Cubic Ba2GaVO6 from first principles

The starting structure is that of BaPbO3 (Imma), with Pb replaced by equal parts of Ga and V in one ordered arrangement.

How was it computed?
PBEsol: plane-wave DFT (VASP), gave the structure
PBE0: hybrid DFT (VASP), at the PBEsol geometry
PBEsol+U: plane-wave DFT (Quantum ESPRESSO; U = 2.25 eV on V 3d with atomic projectors), at the PBEsol geometry

A static permittivity above about 25 can be sensitive to the pseudopotential for Ba. Programs then differ by 10 to 40%, and two that agree can share an error.

What does the calculation predict?
Property | Method and value
Band gap (eV) | PBEsol gives 1.49, PBE0 gives 3.58, PBEsol+U gives 1.57
Formation energy (eV/atom) | PBEsol gives −2.577
Volume per atom (Å³) | PBEsol gives 12.25
Mean static permittivity | PBEsol gives 99.2

In PBEsol the gap is indirect; the valence edge is mainly O p; the conduction edge is mainly V d.

What is known of its stability?
At 0 K, PBEsol finds no imaginary vibration at the zone centre.

Where are the atoms?
The crystal is cubic (Fm-3m). Its primitive cell in JSON:
{"lattice_angstrom": [[4.8274, -2.7872, 0.0319], [4.8274, 2.7872, 0.0319], [-3.2484, 0.0, 4.5301]], "species": ["O", "O", "O", "O", "O", "O", "V", "Ga", "Ba", "Ba"], "fractional": [[0.2418, 0.7582, 0.2582], [0.7582, 0.7582, 0.2582], [0.2418, 0.2418, 0.7418], [0.7582, 0.2418, 0.2582], [0.7582, 0.2418, 0.7418], [0.2418, 0.7582, 0.7418], [0.0, 0.0, 0.5], [0.5, 0.5, 0.0], [0.75, 0.75, 0.75], [0.25, 0.25, 0.25]]}

Computing times, on virtual CPUs of a shared server
Method | k-points | One run
PBEsol (VASP) | 6×6×6 | not given
PBEsol+U (Quantum ESPRESSO) | 6×6×6 | 5 min on 1 CPU
TPSS (VASP) | 6×6×6 | not given
PBE0 (VASP) | 3×3×3 | not given
PET-MAD-S 1.6 | n/a | under 1 s on 1 CPU
One run is the wall time to compute the 10-atom cell from scratch, at fixed geometry with those k-points, plus any analysis of its bands, orbitals and charges, which differs between methods.